Monoclinic AlIn5Ga2Te4Se4 from first principles

AlIn5Ga2Te4Se4 was derived from In3GaTe2Se2 (R3m; itself made from InSe by substitution) by replacing 16.7% of the In by Al in an ordered pattern.

How was it computed?
The geometry is from HSE06+D3 (VASP, 450 eV cutoff) under symmetry constraints. Values from r2SCAN+D3(BJ) (VASP) follow a separate relaxation.

Computing times, on virtual CPUs of a shared Intel Xeon server
Method | k-points | One run
HSE06+D3 (VASP) | 3×2×1 | 8.6 min on 12 CPUs
r2SCAN+D3(BJ) (VASP) | 6×3×2 | 4.6 min on 6 CPUs
r2SCAN+D4 (VASP) | 6×3×2 | 24 min on 2 CPUs
mTASK (VASP) | 6×3×2 | 53 min on 2 CPUs
One run is the wall time to compute the 16-atom cell from scratch, at fixed geometry with those k-points, plus any analysis of its bands, orbitals and charges, which differs between methods. Semilocal runs correct the energies, forces and stresses of HSE06+D3 (VASP) for a coarse k-mesh, and a single run's time leaves them out.

Spin-orbit coupling is left out of the properties listed below, though the crystal holds Te. HSE06+D3 (VASP): In tests on layered crystals, this functional mostly had a layer's own lattice within 1%, but put the layers 2 to 3% too far apart. The HSE06+D3 k-mesh is coarse, which can put its gap about 0.1 eV off.

Where are the atoms?
The crystal is monoclinic (Pm). Its primitive cell in extended XYZ format, in Å:
16
Lattice="-2.034 -3.5229 0 6.1119 -3.5287 -0.0059 2.0258 -1.1696 17.3789" pbc="T T T"
Ga 2.028 -3.519 2.677
Ga 6.09 -3.516 2.893
Se 2.118 -3.572 16.447
Se 5.997 -3.462 16.582
Se 4.038 -2.331 3.776
Se 0.007 -2.353 3.841
Al 1.996 -3.501 0.152
In 6.143 -3.546 0.278
In 4.079 -2.355 11.51
In 6.119 -5.881 11.498
In 4.074 -2.352 8.74
In 0.004 -2.351 8.736
Te 4.076 -4.702 7.242
Te 2.04 -1.178 7.241
Te 4.087 -4.708 13.002
Te 2.041 -1.178 13.006

What does the calculation predict?
Property | HSE06+D3 | r2SCAN+D3(BJ)
Band gap (eV) | 0.81 | 0.42
Formation energy (eV/atom) | n/a | −0.513
Volume per atom (Å³) | 31.19 | 30.66

In HSE06+D3 the gap is nearly direct in this ordered cell. mTASK in the program VASP disagrees on the band gap, giving 1.14 eV. Rev-vdW-DF2 in the program VASP disagrees on the formation energy, giving −0.382 eV/atom.

What is known of its stability?
At 0 K, the machine-learned potential PET-MAD-S 1.6+D3(BJ) finds no imaginary vibration in a supercell of 32 atoms.